Relaxed structures: Mg2SiO4

A uniaxial stress strained Mg2SiO4 along [001]. Positive strain is tensile. The atoms and the rest of the lattice relaxed, so that the only stress is the imposed one.

Mg2SiO4 (Imma), -1% uniaxial strain along [001], relaxed in PBEsol (VASP):
{"group": "Imma", "cell": {"a": 5.726, "b": 11.488, "c": 8.179}, "sites": [["Mg", "4b", 0, 0, 0.5], ["Mg", "4e", 0, 0.25, 0.529], ["Mg", "8g", 0.25, 0.128, 0.25], ["O", "4e", 0, 0.25, 0.2815], ["O", "4e", 0, 0.25, 0.7819], ["O", "8h", 0, 0.0088, 0.7547], ["O", "16j", 0.2403, 0.1228, 0.993], ["Si", "8h", 0, 0.1195, 0.8831]]}

Mg2SiO4 (Imma), -0.5% uniaxial strain along [001], relaxed in PBEsol (VASP):
{"group": "Imma", "cell": {"a": 5.719, "b": 11.474, "c": 8.22}, "sites": [["Mg", "4b", 0, 0, 0.5], ["Mg", "4e", 0, 0.25, 0.5291], ["Mg", "8g", 0.25, 0.1279, 0.25], ["O", "4e", 0, 0.25, 0.2822], ["O", "4e", 0, 0.25, 0.7821], ["O", "8h", 0, 0.0089, 0.7547], ["O", "16j", 0.2401, 0.1227, 0.9931], ["Si", "8h", 0, 0.1195, 0.8831]]}

Mg2SiO4 (Imma), +0.5% uniaxial strain along [001], relaxed in PBEsol (VASP):
{"group": "Imma", "cell": {"a": 5.706, "b": 11.446, "c": 8.303}, "sites": [["Mg", "4b", 0, 0, 0.5], ["Mg", "4e", 0, 0.25, 0.5293], ["Mg", "8g", 0.25, 0.1276, 0.25], ["O", "4e", 0, 0.25, 0.2834], ["O", "4e", 0, 0.25, 0.7823], ["O", "8h", 0, 0.0092, 0.7546], ["O", "16j", 0.2398, 0.1227, 0.9931], ["Si", "8h", 0, 0.1194, 0.8831]]}

Mg2SiO4 (Imma), +1% uniaxial strain along [001], relaxed in PBEsol (VASP):
{"group": "Imma", "cell": {"a": 5.7, "b": 11.433, "c": 8.344}, "sites": [["Mg", "4b", 0, 0, 0.5], ["Mg", "4e", 0, 0.25, 0.5294], ["Mg", "8g", 0.25, 0.1275, 0.25], ["O", "4e", 0, 0.25, 0.284], ["O", "4e", 0, 0.25, 0.7825], ["O", "8h", 0, 0.0093, 0.7547], ["O", "16j", 0.2396, 0.1227, 0.9931], ["Si", "8h", 0, 0.1194, 0.8831]]}

Mg2SiO4 (Imma), +1% uniaxial strain along [001], other dimensions held, relaxed in PBEsol (VASP):
{"group": "Imma", "cell": {"a": 5.713, "b": 11.46, "c": 8.344}, "sites": [["Mg", "4b", 0, 0, 0.5], ["Mg", "4e", 0, 0.25, 0.5295], ["Mg", "8g", 0.25, 0.1275, 0.25], ["O", "4e", 0, 0.25, 0.284], ["O", "4e", 0, 0.25, 0.7828], ["O", "8h", 0, 0.0094, 0.7549], ["O", "16j", 0.2396, 0.1226, 0.993], ["Si", "8h", 0, 0.1194, 0.8832]]}
